Relaxed structures: Mg4GaPb

The Ga and Pb atoms of Mg4GaPb were arranged in different patterns on the sites that they share. All patterns used one cell of 24 atoms with 8 of these sites, and the atoms and the lattice relaxed.

Mg4GaPb (Imma), relaxed in PBEsol (VASP):
{"group": "Imma", "cell": {"a": 9.392, "b": 13.232, "c": 9.411}, "sites": [["Ga", "4b", 0, 0, 0.5], ["Ga", "4d", 0.25, 0.25, 0.75], ["Mg", "8h", 0, 0.1181, 0.2607], ["Mg", "8h", 0, 0.131, 0.7439], ["Mg", "16j", 0.2412, 0.125, 0.5129], ["Pb", "4a", 0, 0, 0], ["Pb", "4c", 0.25, 0.25, 0.25]]}

Mg4GaPb (Fd-3m), relaxed in PBEsol (VASP):
{"group": "Fd-3m", "origin": 2, "cell": {"a": 13.276}, "sites": [["Ga", "16c", 0, 0, 0], ["Mg", "8a", 0.125, 0.125, 0.125], ["Mg", "8b", 0.125, 0.125, 0.625], ["Mg", "48f", 0.1123, 0.375, 0.375], ["Pb", "16d", 0, 0, 0.5]]}

Mg4GaPb (R-3m), relaxed in r2SCAN (VASP):
{"group": "R-3m", "cell": {"a": 4.687, "c": 23.064}, "sites": [["Ga", "3b", 0, 0, 0.5], ["Mg", "6c", 0, 0, 0.1307], ["Mg", "6c", 0, 0, 0.3815], ["Pb", "3a", 0, 0, 0]]}

Mg4GaPb (R-3m), relaxed in PBEsol (VASP):
{"group": "R-3m", "cell": {"a": 4.684, "c": 23.084}, "sites": [["Ga", "3b", 0, 0, 0.5], ["Mg", "6c", 0, 0, 0.1309], ["Mg", "6c", 0, 0, 0.3819], ["Pb", "3a", 0, 0, 0]]}
